Relaxed structures: ScInN2

Hydrostatic pressure was applied to ScInN2. The atoms and the lattice relaxed at each pressure.

ScInN2 (R-3m), at 12 GPa, relaxed in PBEsol (VASP):
{"group": "R-3m", "cell": {"a": 3.196, "c": 15.261}, "sites": [["In", "3b", 0, 0, 0.5], ["N", "6c", 0, 0, 0.2543], ["Sc", "3a", 0, 0, 0]]}
